Tetragonal AuCu2Ag from first principles

This crystal was built from AuCu2Zn (I-4m2) by replacing Zn by Mg, then replacing Mg by Ag.

How was it computed?
Our DFT code relaxed the cell in r2SCAN, with our DFT code's soft PAW datasets, plane waves to 500 eV, Gaussian smearing of 0.1 eV. That geometry also served for RPA@r2SCAN (VASP). A copy was also relaxed with the hybrid HSE06 (our DFT code) and PBEsol (our DFT code).

Computing times, on virtual CPUs of a shared AMD EPYC server
Method | k-points | One run
r2SCAN (our DFT code) | 13×13×13 | 2.6 min on 1 CPU
r2SCAN (VASP) | 13×13×13 | not given
PBEsol (our DFT code) | 13×13×13 | 85 s on 1 CPU
r2SCAN+SOC (our DFT code) | 13×13×13 | 3.6 min on 4 CPUs
HSE06 (our DFT code) | 11×11×11 | 99 s on 8 CPUs
RPA@r2SCAN (VASP) | n/a | not given
One run is the wall time to compute the 4-atom cell from scratch, at fixed geometry with those k-points, plus any analysis of its bands, orbitals and charges, which differs between methods. The RPA's time for a cell covers about twenty starts of its program, on the primitive cell and several k-meshes, which count as one run.

The RPA's numerical error is about 5 meV per atom in a crystal with a clear gap and 15 in one without, or at times three times that, so it doesn't resolve smaller differences. The Fermi velocity is from interpolated bands, which at times puts it 10 to 20% too low. HSE06 tends to make a metal's bands too wide and its moments too large, so a GGA is often nearer to measurement. The density of states is a broadened average over interpolated bands, and can be 20% or more from the value at the Fermi level itself.

Where are the atoms?
The crystal is tetragonal (I-4m2). Its primitive cell in fractional coordinates:
a, b, c = 4.827, 4.827, 4.827 Å; α, β, γ = 133.54°, 133.54°, 67.81°
Cu 0 0 0
Cu 0.75 0.25 0.5
Ag 0.25 0.75 0.5
Au 0.5 0.5 0

What is known of its stability?
At 0 K, PBEsol finds no imaginary vibration at the zone centre. In r2SCAN it is unstable against its elements.

What does the calculation predict?
Property | r2SCAN | HSE06 | PBEsol | RPA@r2SCAN
Formation energy (eV/atom) | 0.024 | −0.012 | 0.019 | −0.013
Volume per atom (Å³) | 14.52 | 14.93 | 14.19 | n/a
Bulk modulus (GPa) | n/a | n/a | 155 | n/a
Density of states at E_F (states/eV per atom) | 0.27 | 0.22 | 0.28 | n/a
Shear modulus (GPa) | n/a | n/a | 26 | n/a
Highest phonon at Γ (cm⁻¹) | n/a | 179 | 198 | n/a
Mean Fermi velocity (10⁵ m/s) | 12.0 | 14.2 | 11.4 | n/a

It has no band gap in r2SCAN. It has none in HSE06 either.